Relaxed structures: SrSiAs2

In SrSiAs2, a fraction x of the As atoms was replaced by P. Every composition used one cell of 8 atoms with 4 of these sites, and the atoms and the lattice relaxed.

SrSiAs2 (I-42d), relaxed in r2SCAN (our DFT code):
{"group": "I-42d", "cell": {"a": 7.098, "c": 8.084}, "sites": [["As", "8d", 0.1635, 0.25, 0.625], ["Si", "4b", 0, 0, 0.5], ["Sr", "4a", 0, 0, 0]]}

SrSiAs2 (I-42d), relaxed in r2SCAN+D3(BJ) (our DFT code):
{"group": "I-42d", "cell": {"a": 7.077, "c": 7.948}, "sites": [["As", "8d", 0.1646, 0.25, 0.625], ["Si", "4b", 0, 0, 0.5], ["Sr", "4a", 0, 0, 0]]}

SrSiAs2 (I-42d), relaxed in HISS (our DFT code):
{"group": "I-42d", "cell": {"a": 7.044, "c": 8.165}, "sites": [["As", "8d", 0.1621, 0.25, 0.625], ["Si", "4b", 0, 0, 0.5], ["Sr", "4a", 0, 0, 0]]}

Sr2Si2As3P (C2), relaxed in PBEsol (our DFT code):
{"group": "C2", "cell": {"a": 10.377, "b": 7.038, "c": 7.014, "beta": 131.26}, "sites": [["As", "2b", 0, 0.7885, 0.5], ["As", "4c", 0.2489, 0.372, 0.8319], ["P", "2a", 0, 0.4616, 0], ["Si", "4c", 0.1209, 0.6211, 0.8763], ["Sr", "4c", 0.1201, 0.1319, 0.3659]]}

Sr2Si2As3P (C2), relaxed in HSE06 (VASP):
{"group": "C2", "cell": {"a": 10.541, "b": 7.032, "c": 7.001, "beta": 130.19}, "sites": [["As", "2b", 0, 0.7849, 0.5], ["As", "4c", 0.2487, 0.3714, 0.8352], ["P", "2a", 0, 0.4653, 0], ["Si", "4c", 0.1211, 0.6211, 0.8765], ["Sr", "4c", 0.1202, 0.1323, 0.3657]]}

Sr2Si2As3P (C2), relaxed in HISS (our DFT code):
{"group": "C2", "cell": {"a": 10.564, "b": 6.993, "c": 6.964, "beta": 129.8}, "sites": [["As", "2b", 0, 0.7842, 0.5], ["As", "4c", 0.2486, 0.3712, 0.8359], ["P", "2a", 0, 0.4659, 0], ["Si", "4c", 0.1213, 0.6212, 0.8764], ["Sr", "4c", 0.1201, 0.1325, 0.3655]]}

SrSiAsP (I212121), relaxed in PBEsol (our DFT code):
{"group": "I2_12_12_1", "cell": {"a": 6.927, "b": 6.992, "c": 7.751}, "sites": [["As", "4a", 0.1673, 0.5, 0.75], ["P", "4b", 0.25, 0.0898, 0], ["Si", "4c", 0, 0.25, 0.8831], ["Sr", "4c", 0, 0.25, 0.3833]]}

SrSiAsP (I212121), relaxed in r2SCAN+D3(BJ) (our DFT code):
{"group": "I2_12_12_1", "cell": {"a": 6.913, "b": 6.984, "c": 7.857}, "sites": [["As", "4a", 0.1651, 0.5, 0.75], ["P", "4b", 0.25, 0.092, 0], ["Si", "4c", 0, 0.25, 0.8825], ["Sr", "4c", 0, 0.25, 0.3831]]}

SrSiAsP (I212121), relaxed in HSE06 (VASP):
{"group": "I2_12_12_1", "cell": {"a": 6.913, "b": 6.988, "c": 7.995}, "sites": [["As", "4a", 0.1638, 0.5, 0.75], ["P", "4b", 0.25, 0.0936, 0], ["Si", "4c", 0, 0.25, 0.8828], ["Sr", "4c", 0, 0.25, 0.3835]]}

SrSiAsP (I212121), relaxed in HISS (our DFT code):
{"group": "I2_12_12_1", "cell": {"a": 6.878, "b": 6.95, "c": 8.055}, "sites": [["As", "4a", 0.1629, 0.5, 0.75], ["P", "4b", 0.25, 0.094, 0], ["Si", "4c", 0, 0.25, 0.8823], ["Sr", "4c", 0, 0.25, 0.3837]]}

Sr2Si2AsP3 (C2), relaxed in PBEsol (our DFT code):
{"group": "C2", "cell": {"a": 10.249, "b": 6.876, "c": 6.917, "beta": 131.38}, "sites": [["As", "2b", 0, 0.7895, 0.5], ["P", "2a", 0, 0.4611, 0], ["P", "4c", 0.2483, 0.3722, 0.8377], ["Si", "4c", 0.129, 0.6212, 0.8846], ["Sr", "4c", 0.1283, 0.1313, 0.3747]]}

Sr2Si2AsP3 (C2), relaxed in HSE06 (VASP):
{"group": "C2", "cell": {"a": 10.404, "b": 6.866, "c": 6.911, "beta": 130.37}, "sites": [["As", "2b", 0, 0.7858, 0.5], ["P", "2a", 0, 0.4648, 0], ["P", "4c", 0.2482, 0.3716, 0.8413], ["Si", "4c", 0.1288, 0.6212, 0.8843], ["Sr", "4c", 0.1284, 0.1318, 0.3745]]}

Sr2Si2AsP3 (C2), relaxed in HISS (our DFT code):
{"group": "C2", "cell": {"a": 10.424, "b": 6.833, "c": 6.876, "beta": 130.02}, "sites": [["As", "2b", 0, 0.7851, 0.5], ["P", "2a", 0, 0.4654, 0], ["P", "4c", 0.2482, 0.3715, 0.8418], ["Si", "4c", 0.1286, 0.6213, 0.8838], ["Sr", "4c", 0.1285, 0.1319, 0.3745]]}

SrSiP2 (I-42d), relaxed in PBEsol (our DFT code):
{"group": "I-42d", "cell": {"a": 6.835, "c": 7.622}, "sites": [["P", "8d", 0.161, 0.25, 0.625], ["Si", "4b", 0, 0, 0.5], ["Sr", "4a", 0, 0, 0]]}

SrSiP2 (I-42d), relaxed in HSE06 (VASP):
{"group": "I-42d", "cell": {"a": 6.828, "c": 7.848}, "sites": [["P", "8d", 0.1572, 0.25, 0.625], ["Si", "4b", 0, 0, 0.5], ["Sr", "4a", 0, 0, 0]]}

SrSiP2 (I-42d), relaxed in HISS (our DFT code):
{"group": "I-42d", "cell": {"a": 6.796, "c": 7.902}, "sites": [["P", "8d", 0.1568, 0.25, 0.625], ["Si", "4b", 0, 0, 0.5], ["Sr", "4a", 0, 0, 0]]}
